Relaxed structures: PbSe

In PbSe, one Se atom in 16 was replaced by S, As or Bi. All runs used one cell of 32 atoms, in which the atoms and the lattice relaxed.

S substituting for Se in PbSe (Fm-3m), 1 in 16, relaxed in PBE (VASP):
{"group": "Im-3m", "cell": {"a": 12.412}, "sites": [["Pb", "8c", 0.25, 0.25, 0.25], ["Pb", "12d", 0, 0.25, 0.5], ["Pb", "12e", 0, 0, 0.246], ["S", "2a", 0, 0, 0], ["Se", "6b", 0, 0, 0.5], ["Se", "24h", 0, 0.2498, 0.2498]]}
